Relaxed structures: BiVO4

Films of BiVO4 with (001) faces were cut to different thicknesses. Each has the bulk's composition, and bare surfaces. The in-plane lattice was held at the bulk's, and all atoms relaxed.

The (001) surface of BiVO4 (I41/a), 5.8 Å film, relaxed in PBEsol (Quantum ESPRESSO):
12
Lattice="5.1079 0 0 0 5.1079 0 0 0 17.7286" pbc="T T F"
O 3.287 0.142 6.581
O 1.821 2.412 6.581
V 2.554 1.277 7.535
Bi 0 3.831 7.548
O 1.219 0.433 8.418
O 3.889 2.121 8.418
O 1.219 2.987 9.311
O 3.889 4.675 9.311
Bi 0 1.277 10.181
V 2.554 3.831 10.194
O 3.287 2.696 11.148
O 1.821 4.966 11.148
